Relaxed structures: Cd4SSe3

Biaxial strain was applied to Cd4SSe3 in the (0001) plane. Positive strain is tensile. Indices refer to the conventional cell of the ordered crystal (R3m). On the cubic axes of the simpler crystal in which S and Se aren't told apart, (0001) is of the type {111}. The atoms and the rest of the lattice relaxed, so that the only stress is the imposed one.

Cd4SSe3 (R3m), relaxed in HSE06 (our DFT code):
{"group": "R3m", "cell": {"a": 4.297, "c": 42.156}, "sites": [["Cd", "3a", 0, 0, 0.2476], ["Cd", "3a", 0, 0, 0.5024], ["Cd", "3a", 0, 0, 0.7508], ["Cd", "3a", 0, 0, 0.9993], ["S", "3a", 0, 0, 0.5629], ["Se", "3a", 0, 0, 0.0623], ["Se", "3a", 0, 0, 0.3107], ["Se", "3a", 0, 0, 0.8139]]}

Cd4SSe3 (R3m), relaxed in r2SCAN+D3(BJ) (our DFT code):
{"group": "R3m", "cell": {"a": 4.267, "c": 41.857}, "sites": [["Cd", "3a", 0, 0, 0.2475], ["Cd", "3a", 0, 0, 0.5025], ["Cd", "3a", 0, 0, 0.7509], ["Cd", "3a", 0, 0, 0.9992], ["S", "3a", 0, 0, 0.5631], ["Se", "3a", 0, 0, 0.0623], ["Se", "3a", 0, 0, 0.3106], ["Se", "3a", 0, 0, 0.8139]]}

Cd4SSe3 (R3m), relaxed in HISS (our DFT code):
{"group": "R3m", "cell": {"a": 4.271, "c": 41.911}, "sites": [["Cd", "3a", 0, 0, 0.0007], ["Cd", "3a", 0, 0, 0.2492], ["Cd", "3a", 0, 0, 0.4975], ["Cd", "3a", 0, 0, 0.7524], ["S", "3a", 0, 0, 0.4371], ["Se", "3a", 0, 0, 0.1861], ["Se", "3a", 0, 0, 0.6893], ["Se", "3a", 0, 0, 0.9377]]}

Cd4SSe3 (R3m), -2% biaxial strain in the (0001) plane, relaxed in HSE06 (our DFT code):
{"group": "R3m", "cell": {"a": 4.211, "c": 42.868}, "sites": [["Cd", "3a", 0, 0, 0.2482], ["Cd", "3a", 0, 0, 0.5031], ["Cd", "3a", 0, 0, 0.7515], ["Cd", "3a", 0, 0, 0.9999], ["S", "3a", 0, 0, 0.5624], ["Se", "3a", 0, 0, 0.0617], ["Se", "3a", 0, 0, 0.3101], ["Se", "3a", 0, 0, 0.8132]]}

Cd4SSe3 (R3m), -2% biaxial strain in the (0001) plane, relaxed in PBEsol (our DFT code):
{"group": "R3m", "cell": {"a": 4.168, "c": 42.471}, "sites": [["Cd", "3a", 0, 0, 0.2481], ["Cd", "3a", 0, 0, 0.5032], ["Cd", "3a", 0, 0, 0.7516], ["Cd", "3a", 0, 0, 0.9999], ["S", "3a", 0, 0, 0.5624], ["Se", "3a", 0, 0, 0.0616], ["Se", "3a", 0, 0, 0.31], ["Se", "3a", 0, 0, 0.8132]]}

Cd4SSe3 (R3m), -2% biaxial strain in the (0001) plane, relaxed in r2SCAN (our DFT code):
{"group": "R3m", "cell": {"a": 4.204, "c": 42.839}, "sites": [["Cd", "3a", 0, 0, 0], ["Cd", "3a", 0, 0, 0.2484], ["Cd", "3a", 0, 0, 0.4968], ["Cd", "3a", 0, 0, 0.7518], ["S", "3a", 0, 0, 0.4376], ["Se", "3a", 0, 0, 0.1868], ["Se", "3a", 0, 0, 0.69], ["Se", "3a", 0, 0, 0.9384]]}

Cd4SSe3 (R3m), -2% biaxial strain in the (0001) plane, relaxed in r2SCAN+D3(BJ) (our DFT code):
{"group": "R3m", "cell": {"a": 4.182, "c": 42.643}, "sites": [["Cd", "3a", 0, 0, 0], ["Cd", "3a", 0, 0, 0.2484], ["Cd", "3a", 0, 0, 0.4968], ["Cd", "3a", 0, 0, 0.7518], ["S", "3a", 0, 0, 0.4376], ["Se", "3a", 0, 0, 0.1868], ["Se", "3a", 0, 0, 0.6901], ["Se", "3a", 0, 0, 0.9385]]}

Cd4SSe3 (R3m), -2% biaxial strain in the (0001) plane, relaxed in HISS (our DFT code):
{"group": "R3m", "cell": {"a": 4.186, "c": 42.632}, "sites": [["Cd", "3a", 0, 0, 0.2482], ["Cd", "3a", 0, 0, 0.5031], ["Cd", "3a", 0, 0, 0.7515], ["Cd", "3a", 0, 0, 0.9999], ["S", "3a", 0, 0, 0.5623], ["Se", "3a", 0, 0, 0.0616], ["Se", "3a", 0, 0, 0.3101], ["Se", "3a", 0, 0, 0.8132]]}

Cd4SSe3 (R3m), -1% biaxial strain in the (0001) plane, relaxed in HSE06 (our DFT code):
{"group": "R3m", "cell": {"a": 4.254, "c": 42.509}, "sites": [["Cd", "3a", 0, 0, 0.2479], ["Cd", "3a", 0, 0, 0.5028], ["Cd", "3a", 0, 0, 0.7512], ["Cd", "3a", 0, 0, 0.9996], ["S", "3a", 0, 0, 0.5627], ["Se", "3a", 0, 0, 0.062], ["Se", "3a", 0, 0, 0.3104], ["Se", "3a", 0, 0, 0.8136]]}

Cd4SSe3 (R3m), -1% biaxial strain in the (0001) plane, relaxed in PBEsol (our DFT code):
{"group": "R3m", "cell": {"a": 4.211, "c": 42.094}, "sites": [["Cd", "3a", 0, 0, 0.0004], ["Cd", "3a", 0, 0, 0.2488], ["Cd", "3a", 0, 0, 0.4971], ["Cd", "3a", 0, 0, 0.7522], ["S", "3a", 0, 0, 0.4373], ["Se", "3a", 0, 0, 0.1865], ["Se", "3a", 0, 0, 0.6897], ["Se", "3a", 0, 0, 0.9381]]}

Cd4SSe3 (R3m), -1% biaxial strain in the (0001) plane, relaxed in r2SCAN (our DFT code):
{"group": "R3m", "cell": {"a": 4.247, "c": 42.458}, "sites": [["Cd", "3a", 0, 0, 0.0004], ["Cd", "3a", 0, 0, 0.2488], ["Cd", "3a", 0, 0, 0.4972], ["Cd", "3a", 0, 0, 0.7522], ["S", "3a", 0, 0, 0.4373], ["Se", "3a", 0, 0, 0.1865], ["Se", "3a", 0, 0, 0.6897], ["Se", "3a", 0, 0, 0.9381]]}

Cd4SSe3 (R3m), -1% biaxial strain in the (0001) plane, relaxed in r2SCAN+D3(BJ) (our DFT code):
{"group": "R3m", "cell": {"a": 4.224, "c": 42.25}, "sites": [["Cd", "3a", 0, 0, 0.0004], ["Cd", "3a", 0, 0, 0.2488], ["Cd", "3a", 0, 0, 0.4971], ["Cd", "3a", 0, 0, 0.7522], ["S", "3a", 0, 0, 0.4373], ["Se", "3a", 0, 0, 0.1865], ["Se", "3a", 0, 0, 0.6897], ["Se", "3a", 0, 0, 0.9381]]}

Cd4SSe3 (R3m), -1% biaxial strain in the (0001) plane, relaxed in HISS (our DFT code):
{"group": "R3m", "cell": {"a": 4.229, "c": 42.27}, "sites": [["Cd", "3a", 0, 0, 0.2479], ["Cd", "3a", 0, 0, 0.5028], ["Cd", "3a", 0, 0, 0.7512], ["Cd", "3a", 0, 0, 0.9996], ["S", "3a", 0, 0, 0.5626], ["Se", "3a", 0, 0, 0.062], ["Se", "3a", 0, 0, 0.3104], ["Se", "3a", 0, 0, 0.8135]]}

Cd4SSe3 (R3m), +1% biaxial strain in the (0001) plane, relaxed in HSE06 (our DFT code):
{"group": "R3m", "cell": {"a": 4.34, "c": 41.806}, "sites": [["Cd", "3a", 0, 0, 0.2473], ["Cd", "3a", 0, 0, 0.5021], ["Cd", "3a", 0, 0, 0.7505], ["Cd", "3a", 0, 0, 0.9989], ["S", "3a", 0, 0, 0.5632], ["Se", "3a", 0, 0, 0.0626], ["Se", "3a", 0, 0, 0.3111], ["Se", "3a", 0, 0, 0.8142]]}

Cd4SSe3 (R3m), +1% biaxial strain in the (0001) plane, relaxed in PBEsol (our DFT code):
{"group": "R3m", "cell": {"a": 4.296, "c": 41.346}, "sites": [["Cd", "3a", 0, 0, 0.2471], ["Cd", "3a", 0, 0, 0.5022], ["Cd", "3a", 0, 0, 0.7505], ["Cd", "3a", 0, 0, 0.9989], ["S", "3a", 0, 0, 0.5634], ["Se", "3a", 0, 0, 0.0626], ["Se", "3a", 0, 0, 0.311], ["Se", "3a", 0, 0, 0.8142]]}

Cd4SSe3 (R3m), +1% biaxial strain in the (0001) plane, relaxed in r2SCAN (our DFT code):
{"group": "R3m", "cell": {"a": 4.333, "c": 41.707}, "sites": [["Cd", "3a", 0, 0, 0.2472], ["Cd", "3a", 0, 0, 0.5022], ["Cd", "3a", 0, 0, 0.7505], ["Cd", "3a", 0, 0, 0.9989], ["S", "3a", 0, 0, 0.5633], ["Se", "3a", 0, 0, 0.0626], ["Se", "3a", 0, 0, 0.311], ["Se", "3a", 0, 0, 0.8142]]}

Cd4SSe3 (R3m), +1% biaxial strain in the (0001) plane, relaxed in r2SCAN+D3(BJ) (our DFT code):
{"group": "R3m", "cell": {"a": 4.31, "c": 41.469}, "sites": [["Cd", "3a", 0, 0, 0.0011], ["Cd", "3a", 0, 0, 0.2495], ["Cd", "3a", 0, 0, 0.4978], ["Cd", "3a", 0, 0, 0.7529], ["S", "3a", 0, 0, 0.4366], ["Se", "3a", 0, 0, 0.1857], ["Se", "3a", 0, 0, 0.689], ["Se", "3a", 0, 0, 0.9374]]}

Cd4SSe3 (R3m), +1% biaxial strain in the (0001) plane, relaxed in HISS (our DFT code):
{"group": "R3m", "cell": {"a": 4.314, "c": 41.56}, "sites": [["Cd", "3a", 0, 0, 0.0011], ["Cd", "3a", 0, 0, 0.2495], ["Cd", "3a", 0, 0, 0.4979], ["Cd", "3a", 0, 0, 0.7527], ["S", "3a", 0, 0, 0.4368], ["Se", "3a", 0, 0, 0.1858], ["Se", "3a", 0, 0, 0.6889], ["Se", "3a", 0, 0, 0.9374]]}

Cd4SSe3 (R3m), +2% biaxial strain in the (0001) plane, relaxed in HSE06 (our DFT code):
{"group": "R3m", "cell": {"a": 4.383, "c": 41.466}, "sites": [["Cd", "3a", 0, 0, 0.2471], ["Cd", "3a", 0, 0, 0.5018], ["Cd", "3a", 0, 0, 0.7502], ["Cd", "3a", 0, 0, 0.9986], ["S", "3a", 0, 0, 0.5635], ["Se", "3a", 0, 0, 0.0629], ["Se", "3a", 0, 0, 0.3114], ["Se", "3a", 0, 0, 0.8145]]}

Cd4SSe3 (R3m), +2% biaxial strain in the (0001) plane, relaxed in PBEsol (our DFT code):
{"group": "R3m", "cell": {"a": 4.338, "c": 40.983}, "sites": [["Cd", "3a", 0, 0, 0.2469], ["Cd", "3a", 0, 0, 0.5019], ["Cd", "3a", 0, 0, 0.7502], ["Cd", "3a", 0, 0, 0.9986], ["S", "3a", 0, 0, 0.5636], ["Se", "3a", 0, 0, 0.0629], ["Se", "3a", 0, 0, 0.3113], ["Se", "3a", 0, 0, 0.8145]]}

Cd4SSe3 (R3m), +2% biaxial strain in the (0001) plane, relaxed in r2SCAN (our DFT code):
{"group": "R3m", "cell": {"a": 4.376, "c": 41.34}, "sites": [["Cd", "3a", 0, 0, 0.2469], ["Cd", "3a", 0, 0, 0.5018], ["Cd", "3a", 0, 0, 0.7502], ["Cd", "3a", 0, 0, 0.9986], ["S", "3a", 0, 0, 0.5636], ["Se", "3a", 0, 0, 0.0629], ["Se", "3a", 0, 0, 0.3114], ["Se", "3a", 0, 0, 0.8145]]}

Cd4SSe3 (R3m), +2% biaxial strain in the (0001) plane, relaxed in r2SCAN+D3(BJ) (our DFT code):
{"group": "R3m", "cell": {"a": 4.352, "c": 41.087}, "sites": [["Cd", "3a", 0, 0, 0.0015], ["Cd", "3a", 0, 0, 0.2498], ["Cd", "3a", 0, 0, 0.4982], ["Cd", "3a", 0, 0, 0.7532], ["S", "3a", 0, 0, 0.4363], ["Se", "3a", 0, 0, 0.1854], ["Se", "3a", 0, 0, 0.6886], ["Se", "3a", 0, 0, 0.937]]}

Cd4SSe3 (R3m), +2% biaxial strain in the (0001) plane, relaxed in HISS (our DFT code):
{"group": "R3m", "cell": {"a": 4.357, "c": 41.216}, "sites": [["Cd", "3a", 0, 0, 0.0014], ["Cd", "3a", 0, 0, 0.2498], ["Cd", "3a", 0, 0, 0.4982], ["Cd", "3a", 0, 0, 0.753], ["S", "3a", 0, 0, 0.4365], ["Se", "3a", 0, 0, 0.1855], ["Se", "3a", 0, 0, 0.6886], ["Se", "3a", 0, 0, 0.9371]]}

Cd4SSe3 (R3m), +2% biaxial strain in the (0001) plane, relaxed in LDA (CP2K):
{"group": "R3m", "cell": {"a": 4.312, "c": 40.699}, "sites": [["Cd", "3a", 0, 0, 0.0014], ["Cd", "3a", 0, 0, 0.2499], ["Cd", "3a", 0, 0, 0.4983], ["Cd", "3a", 0, 0, 0.753], ["S", "3a", 0, 0, 0.4363], ["Se", "3a", 0, 0, 0.1855], ["Se", "3a", 0, 0, 0.6885], ["Se", "3a", 0, 0, 0.937]]}

Cd4SSe3 (R3m), +2% biaxial strain in the (0001) plane, other dimensions held, relaxed in HSE06 (our DFT code):
{"group": "R3m", "cell": {"a": 4.383, "c": 42.154}, "sites": [["Cd", "3a", 0, 0, 0.2474], ["Cd", "3a", 0, 0, 0.5021], ["Cd", "3a", 0, 0, 0.7505], ["Cd", "3a", 0, 0, 0.999], ["S", "3a", 0, 0, 0.5631], ["Se", "3a", 0, 0, 0.0626], ["Se", "3a", 0, 0, 0.3111], ["Se", "3a", 0, 0, 0.8142]]}

Cd4SSe3 (R3m), +2% biaxial strain in the (0001) plane, other dimensions held, relaxed in PBEsol (our DFT code):
{"group": "R3m", "cell": {"a": 4.338, "c": 41.718}, "sites": [["Cd", "3a", 0, 0, 0.2472], ["Cd", "3a", 0, 0, 0.5022], ["Cd", "3a", 0, 0, 0.7505], ["Cd", "3a", 0, 0, 0.9989], ["S", "3a", 0, 0, 0.5632], ["Se", "3a", 0, 0, 0.0626], ["Se", "3a", 0, 0, 0.3111], ["Se", "3a", 0, 0, 0.8142]]}

Cd4SSe3 (R3m), +2% biaxial strain in the (0001) plane, other dimensions held, relaxed in r2SCAN (our DFT code):
{"group": "R3m", "cell": {"a": 4.376, "c": 42.079}, "sites": [["Cd", "3a", 0, 0, 0.2473], ["Cd", "3a", 0, 0, 0.5021], ["Cd", "3a", 0, 0, 0.7505], ["Cd", "3a", 0, 0, 0.9989], ["S", "3a", 0, 0, 0.5632], ["Se", "3a", 0, 0, 0.0626], ["Se", "3a", 0, 0, 0.3111], ["Se", "3a", 0, 0, 0.8142]]}

Cd4SSe3 (R3m), +2% biaxial strain in the (0001) plane, other dimensions held, relaxed in r2SCAN+D3(BJ) (our DFT code):
{"group": "R3m", "cell": {"a": 4.352, "c": 41.857}, "sites": [["Cd", "3a", 0, 0, 0.0011], ["Cd", "3a", 0, 0, 0.2495], ["Cd", "3a", 0, 0, 0.4979], ["Cd", "3a", 0, 0, 0.7527], ["S", "3a", 0, 0, 0.4367], ["Se", "3a", 0, 0, 0.1858], ["Se", "3a", 0, 0, 0.6889], ["Se", "3a", 0, 0, 0.9374]]}

Cd4SSe3 (R3m), +2% biaxial strain in the (0001) plane, other dimensions held, relaxed in HISS (our DFT code):
{"group": "R3m", "cell": {"a": 4.357, "c": 41.911}, "sites": [["Cd", "3a", 0, 0, 0.0011], ["Cd", "3a", 0, 0, 0.2495], ["Cd", "3a", 0, 0, 0.4979], ["Cd", "3a", 0, 0, 0.7526], ["S", "3a", 0, 0, 0.4369], ["Se", "3a", 0, 0, 0.1858], ["Se", "3a", 0, 0, 0.6889], ["Se", "3a", 0, 0, 0.9374]]}
